Relaxed structures: InGaAl2P4

One point defect at a time was put into InGaAl2P4: P vacancy; P interstitial; In interstitial. The perfect cell has 32 atoms. Its lattice was held, and the atoms relaxed.

InGaAl2P4 (I-4), relaxed in r2SCAN+D3(BJ):
{"group": "I-4", "cell": {"a": 5.549, "c": 11.104}, "sites": [["Al", "2b", 0, 0, 0.5], ["Al", "2d", 0, 0.5, 0.75], ["Ga", "2c", 0, 0.5, 0.25], ["In", "2a", 0, 0, 0], ["P", "8g", 0.2364, 0.2366, 0.3695]]}

A neutral P vacancy in InGaAl2P4 (I-4), 32-atom cell, spin-polarized, relaxed in r2SCAN:
31
Lattice="5.5738 -5.5738 0 -5.5738 -5.5738 0 0 5.5738 -11.1443" pbc="T T T"
In -0.006 -0.006 -11.105
In -5.146 -0.364 -10.604
P -1.394 -4.184 -9.684
P 1.473 -1.477 -9.69
P -1.511 1.49 -9.737
Al -2.912 0.11 -8.473
Ga -0.068 2.933 -8.522
Ga -0.049 -2.74 -8.361
Al 2.741 0.037 -8.346
P -1.447 -1.264 -7.124
P 1.249 1.421 -7.121
P 1.259 -4.22 -7.012
P 4.221 -1.276 -7.009
Al -0.066 0.055 -5.67
In -2.816 -2.782 -5.606
In 2.761 -2.764 -5.565
Al -0.014 -5.57 -5.523
P 1.256 -1.272 -4.168
P 1.345 -6.906 -4.069
P -1.347 -4.223 -4.102
P 4.24 -4.242 -4.131
Al 0.034 -8.423 -2.758
Ga -2.866 -5.531 -2.795
Al -0.032 -2.723 -2.775
Ga 2.876 -5.617 -2.737
P -1.456 -7.009 -1.497
P 1.439 -4.129 -1.482
P -4.18 -4.21 -1.339
P -1.331 -1.4 -1.299
Al 3.076 -3.072 -0.245
Al -2.797 -2.782 -0.068

A neutral P vacancy in InGaAl2P4 (I-4), 32-atom cell, spin-polarized, relaxed in PBEsol:
31
Lattice="5.558 -5.558 0 -5.558 -5.558 0 0 5.558 -11.1241" pbc="T T T"
In -0.004 -0.006 -11.083
In -5.13 -0.377 -10.591
P -1.374 -4.184 -9.671
P 1.47 -1.476 -9.671
P -1.502 1.485 -9.716
Al -2.917 0.087 -8.478
Ga -0.057 2.938 -8.521
Ga -0.047 -2.737 -8.343
Al 2.737 0.039 -8.329
P -1.447 -1.264 -7.116
P 1.245 1.431 -7.116
P 1.259 -4.214 -7.002
P 4.217 -1.276 -6.998
Al -0.066 0.059 -5.669
In -2.807 -2.772 -5.594
In 2.756 -2.76 -5.562
Al -0.009 -5.557 -5.507
P 1.256 -1.267 -4.171
P -1.348 -4.209 -4.094
P 4.225 -4.228 -4.125
P 1.348 -6.889 -4.049
Ga -2.861 -5.514 -2.792
Al -0.033 -2.711 -2.773
Al 0.029 -8.403 -2.743
Ga 2.872 -5.594 -2.723
P -1.454 -6.979 -1.495
P 1.43 -4.115 -1.479
P -4.179 -4.215 -1.325
P -1.32 -1.386 -1.287
Al 3.042 -3.034 -0.217
Al -2.789 -2.779 -0.071

A neutral P vacancy in InGaAl2P4 (I-4), 32-atom cell, spin-polarized, relaxed in r2SCAN+D3(BJ):
31
Lattice="5.549 -5.549 0 -5.549 -5.549 0 0 5.549 -11.1042" pbc="T T T"
In -0.007 -0.004 -11.064
In -5.116 -0.374 -10.564
P -1.382 -4.17 -9.652
P 1.467 -1.471 -9.654
P -1.504 1.485 -9.699
Al -2.906 0.097 -8.454
Ga -0.06 2.925 -8.499
Ga -0.048 -2.73 -8.33
Al 2.732 0.037 -8.316
P -1.443 -1.26 -7.103
P 1.244 1.419 -7.1
P 1.254 -4.207 -6.989
P 4.208 -1.271 -6.986
Al -0.068 0.058 -5.655
In -2.804 -2.769 -5.584
Al -0.011 -5.547 -5.5
In 2.751 -2.754 -5.55
P 1.25 -1.265 -4.161
P -1.341 -4.204 -4.086
P 4.222 -4.222 -4.116
P 1.34 -6.875 -4.046
Ga -2.855 -5.506 -2.787
Al -0.032 -2.708 -2.768
Al 0.03 -8.387 -2.742
Ga 2.865 -5.588 -2.722
P -1.454 -6.974 -1.491
P 1.431 -4.105 -1.476
P -4.165 -4.196 -1.33
P -1.322 -1.391 -1.291
Al 3.05 -3.045 -0.23
Al -2.784 -2.77 -0.068

A neutral P interstitial in InGaAl2P4 (I-4), 32-atom cell, relaxed in r2SCAN:
33
Lattice="5.5738 -5.5738 0 -5.5738 -5.5738 0 0 5.5738 -11.1443" pbc="T T T"
Al 2.826 -2.75 -11.059
In 0.09 0.101 -11.085
P 3.403 1.153 -10.473
P -4.05 -1.415 -9.648
P 1.525 -1.413 -9.612
P -1.412 1.521 -9.646
P -0.773 -4.411 -8.899
Al -2.732 0.091 -8.309
Ga 0.052 2.807 -8.316
Al 2.889 -0.06 -8.238
Ga 0.26 -2.579 -8.06
P 1.396 1.356 -7.029
P 4.307 -1.414 -6.887
P -1.269 -1.188 -6.944
P 1.494 -4.201 -6.82
In -2.784 -2.692 -5.597
Al 0.039 -5.553 -5.547
Al 0.081 0.1 -5.513
In 2.929 -2.8 -5.334
P -1.35 -4.201 -4.209
P 1.353 -6.845 -4.074
P 1.363 -1.257 -4.079
P 4.379 -4.262 -3.941
Al -0.074 -2.741 -2.896
Ga -2.768 -5.443 -2.795
Al 0.05 -8.277 -2.703
Ga 2.794 -5.527 -2.724
P 1.369 -3.998 -1.576
P -1.401 -6.85 -1.481
P -1.483 -1.497 -1.459
P -4.068 -4.023 -1.381
Al -2.921 -8.085 -0.256
In 0.062 -0.04 -0.076

A neutral P interstitial in InGaAl2P4 (I-4), 32-atom cell, relaxed in PBEsol:
33
Lattice="5.558 -5.558 0 -5.558 -5.558 0 0 5.558 -11.1241" pbc="T T T"
In 0.087 0.121 -11.073
Al 2.817 -2.726 -11.031
P 3.419 1.072 -10.481
P -4.037 -1.415 -9.622
P 1.503 -1.388 -9.6
P -1.411 1.522 -9.628
P -0.732 -4.451 -8.873
Al -2.75 0.112 -8.291
Ga 0.045 2.805 -8.304
Al 2.869 -0.064 -8.208
Ga 0.215 -2.552 -8.061
P 1.391 1.367 -7.016
P 4.287 -1.418 -6.873
P -1.289 -1.167 -6.928
P 1.466 -4.159 -6.816
Al 0.033 -5.533 -5.55
In -2.782 -2.675 -5.579
Al 0.084 0.103 -5.503
In 2.919 -2.803 -5.317
P -1.355 -4.194 -4.209
P 1.346 -6.813 -4.065
P 1.366 -1.254 -4.072
P 4.369 -4.256 -3.924
Al -0.07 -2.743 -2.901
Ga -2.76 -5.428 -2.787
Al 0.049 -8.247 -2.696
Ga 2.788 -5.512 -2.709
P 1.381 -3.979 -1.562
P -1.392 -6.824 -1.469
P -1.474 -1.5 -1.466
P -4.044 -4.002 -1.383
Al -2.879 -8.082 -0.221
In 0.098 -0.065 -0.108

A neutral P interstitial in InGaAl2P4 (I-4), 32-atom cell, relaxed in r2SCAN+D3(BJ):
33
Lattice="5.549 -5.549 0 -5.549 -5.549 0 0 5.549 -11.1042" pbc="T T T"
Al 2.814 -2.738 -11.018
In 0.095 0.103 -11.044
P 3.381 1.142 -10.442
P -4.029 -1.412 -9.61
P 1.517 -1.409 -9.578
P -1.405 1.514 -9.612
P -0.768 -4.397 -8.87
Al -2.722 0.092 -8.279
Ga 0.052 2.794 -8.287
Al 2.877 -0.064 -8.206
Ga 0.258 -2.567 -8.03
P 1.39 1.348 -7.006
P 4.287 -1.413 -6.86
P -1.264 -1.182 -6.921
P 1.488 -4.182 -6.794
In -2.776 -2.676 -5.579
Al 0.037 -5.529 -5.528
Al 0.081 0.1 -5.494
In 2.916 -2.79 -5.308
P -1.348 -4.182 -4.199
P 1.346 -6.812 -4.057
P 1.357 -1.25 -4.064
P 4.362 -4.248 -3.921
Al -0.077 -2.728 -2.891
Ga -2.757 -5.415 -2.786
Al 0.05 -8.239 -2.691
Ga 2.781 -5.502 -2.71
P 1.362 -3.976 -1.573
P -1.391 -6.813 -1.477
P -1.476 -1.49 -1.453
P -4.049 -4.004 -1.375
Al -2.905 -8.043 -0.258
In 0.065 -0.042 -0.074

A neutral In interstitial in InGaAl2P4 (I-4), 32-atom cell, relaxed in r2SCAN:
33
Lattice="5.5738 -5.5738 0 -5.5738 -5.5738 0 0 5.5738 -11.1443" pbc="T T T"
In 0 -2.787 -11.054
P -4.094 -1.511 -9.666
P -1.48 1.511 -9.666
P -1.587 -4.263 -9.582
P 1.587 -1.311 -9.582
Al -2.787 0 -8.408
Ga 0 -2.787 -8.262
Ga 0 2.787 -8.322
Al 2.787 0 -8.079
P 1.344 -4.292 -7.054
P -1.344 -1.282 -7.054
P 4.296 -1.368 -6.926
P 1.278 1.368 -6.926
Al 0.048 -5.57 -5.57
In 2.785 -2.856 -5.565
In -2.785 -2.718 -5.565
Al -0.048 -0.003 -5.57
P -1.273 -4.203 -4.223
P 1.273 -1.371 -4.223
P 1.331 -6.867 -4.09
P 4.243 -4.28 -4.09
Ga -2.787 -5.574 -3.059
Al 0 -8.361 -2.829
Ga 2.787 -5.574 -2.771
Al 0 -2.787 -2.844
P -1.557 -6.936 -1.582
P -4.017 -4.211 -1.582
P 1.481 -4.069 -1.495
P -1.481 -1.505 -1.495
In -0.01 -5.421 -0.013
Al -2.757 -2.781 -0.005
Al 2.757 -2.793 -0.005
In 0.01 -0.153 -0.013

A neutral In interstitial in InGaAl2P4 (I-4), 32-atom cell, relaxed in PBEsol:
33
Lattice="5.558 -5.558 0 -5.558 -5.558 0 0 5.558 -11.1241" pbc="T T T"
In 0 -2.779 -11.048
P -1.582 -4.254 -9.567
P -4.087 -1.509 -9.646
P 1.582 -1.304 -9.567
P -1.471 1.509 -9.646
Al -2.779 0 -8.398
Ga 0 -2.779 -8.258
Ga 0 2.779 -8.307
Al 2.779 0 -8.048
P 1.34 -4.278 -7.047
P -1.34 -1.28 -7.047
P 4.286 -1.374 -6.907
P 1.272 1.374 -6.907
Al 0.052 -5.553 -5.56
In 2.776 -2.858 -5.556
In -2.776 -2.7 -5.556
Al -0.052 -0.005 -5.56
P -1.274 -4.186 -4.219
P 1.274 -1.372 -4.219
P 1.331 -6.846 -4.078
P 4.227 -4.27 -4.078
Ga -2.779 -5.558 -3.063
Al 0 -8.337 -2.823
Ga 2.779 -5.558 -2.76
Al 0 -2.779 -2.837
P -1.555 -6.91 -1.574
P -4.003 -4.206 -1.574
P 1.475 -4.06 -1.494
P -1.475 -1.498 -1.494
In -0.008 -5.403 -0.01
Al -2.746 -2.77 -0.004
Al 2.746 -2.788 -0.004
In 0.008 -0.155 -0.01

A neutral In interstitial in InGaAl2P4 (I-4), 32-atom cell, relaxed in r2SCAN+D3(BJ):
33
Lattice="5.549 -5.549 0 -5.549 -5.549 0 0 5.549 -11.1042" pbc="T T T"
In 0 -2.775 -11.018
P -4.074 -1.507 -9.63
P -1.475 1.507 -9.63
P -1.579 -4.245 -9.545
P 1.579 -1.304 -9.545
Al -2.775 0 -8.381
Ga 0 2.775 -8.294
Ga 0 -2.775 -8.232
Al 2.775 0 -8.042
P 1.338 -4.274 -7.031
P -1.338 -1.275 -7.031
P 4.278 -1.366 -6.899
P 1.271 1.366 -6.899
Al 0.049 -5.546 -5.55
In 2.773 -2.849 -5.544
In -2.773 -2.7 -5.544
Al -0.049 -0.003 -5.55
P -1.266 -4.182 -4.209
P 1.266 -1.367 -4.209
P 1.325 -6.835 -4.072
P 4.224 -4.264 -4.072
Ga -2.775 -5.549 -3.061
Al 0 -8.324 -2.819
Ga 2.775 -5.549 -2.757
Al 0 -2.775 -2.829
P -1.553 -6.901 -1.582
P -3.996 -4.197 -1.582
P 1.476 -4.05 -1.488
P -1.476 -1.499 -1.488
In -0.013 -5.396 -0.013
Al -2.749 -2.771 -0.005
Al 2.749 -2.778 -0.005
In 0.013 -0.153 -0.013
